CH4As2Te (P21/c)

CH4As2Te was derived from CH4N2S (P21/c) by replacing S by Te, then replacing N by As.

Our DFT code relaxed the cell in rVV10, with our DFT code's soft PAW datasets, plane waves to 420 eV, Gaussian smearing of 0.02 eV. A copy was also relaxed with the hybrid HSE06+D3(BJ) (our DFT code) and r2SCAN+D3(BJ) (our DFT code).

Computing times, on virtual CPUs of a shared AMD EPYC server
Method | k-points | One run
rVV10 (our DFT code) | 4×2×2 | 48 s on 2 CPUs
r2SCAN+D3(BJ) (our DFT code) | 4×2×2 | 69 s on 2 CPUs
r2SCAN-L (VASP) | 4×2×2 | not given
HSE06+D3(BJ) (our DFT code) | 4×2×2 | 3 min on 4 CPUs
One run is the wall time to compute the 32-atom cell from scratch, at fixed geometry with those k-points, plus any analysis of its bands, orbitals and charges, which differs between methods. Semilocal runs correct the energies, forces and stresses of HSE06+D3(BJ) (our DFT code) for a coarse k-mesh, and a single run's time leaves them out.

An atom moved by 3.6 Å as the cell relaxed, so its bonds may not be those that it was built with. The cell's proportions changed by 31% as it relaxed. Spin-orbit coupling is left out of the properties listed below, though the crystal holds Te. The formation energy's elemental references include diamond-cubic C. HSE06+D3(BJ) (our DFT code): In tests on layered crystals, this functional made a layer's own lattice about 1% too small, and put the layers about 3% too close. The HSE06+D3(BJ) k-mesh is coarse, which can put its gap about 0.05 eV off.

The crystal is monoclinic, P21/c (No. 14), with a = 4.276 Å, b = 8.900 Å, c = 16.264 Å, β = 101.9°. Its sites are H 4e (0.046, 0.744, 0.0575), 4e (0.271, 0.063, 0.2676), 4e (0.460, 0.291, 0.3729), 4e (0.595, 0.166, 0.0097); C 4e (0.144, 0.305, 0.1616); As 4e (0.274, 0.880, 0.0682), 4e (0.301, 0.429, 0.1016); Te 4e (0.076, 0.657, 0.2720).

At 0 K, rVV10 finds a vibration that is very soft or unstable. In rVV10 it is unstable against its elements.

Property | Method and value
Band gap (eV) | rVV10 gives 1.11, HSE06+D3(BJ) gives 1.87, r2SCAN+D3(BJ) gives 1.50
Formation energy (eV/atom) | rVV10 gives 0.503, HSE06+D3(BJ) gives 0.580, r2SCAN+D3(BJ) gives 0.510
Volume per atom (Å³) | rVV10 gives 18.93, HSE06+D3(BJ) gives 18.11, r2SCAN+D3(BJ) gives 19.39
Bulk modulus (GPa) | rVV10 gives 8

In rVV10 the gap is direct; the valence edge is mainly Te p and As p; the conduction edge is mainly As p and C p.